Crystal record: La3YRu4Pb4Si4 (Cm)

This crystal was derived from LaRuGeSi (P21/m) by replacing Ge by Pb, then replacing 25% of the La by Y in an ordered pattern.

Method
We optimised the atoms and lattice with plane-wave r2SCAN, keeping the symmetry. For comparison we relaxed it with the hybrid HSE06 and PBEsol.

Computing times, on virtual CPUs of a shared AMD EPYC server
Method | k-points | One run
r2SCAN | 5×5×4 | 4 min on 1 CPU
PBEsol | 5×5×4 | 2.5 min on 1 CPU
HSE06 | 5×5×4 | 2.3 min on 8 CPUs
HSEsol | 5×5×4 | 2.2 min on 8 CPUs
One run is the wall time to compute the 16-atom cell from scratch, at fixed geometry with those k-points, plus any analysis of its bands, orbitals and charges, which differs between methods.

HSE06 tends to make a metal's bands too wide and its moments too large, so a GGA is often nearer to measurement. The density of states is a broadened average over interpolated bands, and can be 20% or more from the value at the Fermi level itself.

Structure
The crystal is monoclinic, Cm (No. 8), with a = 9.079 Å, b = 8.755 Å, c = 9.336 Å, β = 107.8°. Its sites are Si 2a (0.461, 0, 0.498), 2a (0.961, 0, 0.496), 4b (0.289, 1/4, 0.499); Pb 2a (0.888, 0, 0.890), 2a (0.386, 0, 0.898), 4b (0.362, 0.254, 0.109); Ru 2a (0.736, 0, 0.588), 2a (0.237, 0, 0.592), 4b (0.016, 0.251, 0.407); Y 2a (0.661, 0, 0.245); La 2a (0.165, 0, 0.233), 4b (0.086, 0.251, 0.765).

Stability
At 0 K, the machine-learned potential PET-OMat-S finds no imaginary vibration in a supercell of 64 atoms. Its r2SCAN energy of mixing from LaRuPbSi and YRuPbSi in the P21/m structure is +6 meV/atom.

Properties
Formation energy (eV/atom): r2SCAN gives −0.727, HSE06 gives −0.784, PBEsol gives −0.666
Volume per atom (Å³): r2SCAN gives 22.08, HSE06 gives 21.82, PBEsol gives 21.53
Density of states within 0.4 eV of E_F (states/eV per atom): r2SCAN gives 0.41, HSE06 gives 0.30, PBEsol gives 0.45

It has no band gap in r2SCAN. It has none in HSE06 or HSEsol either.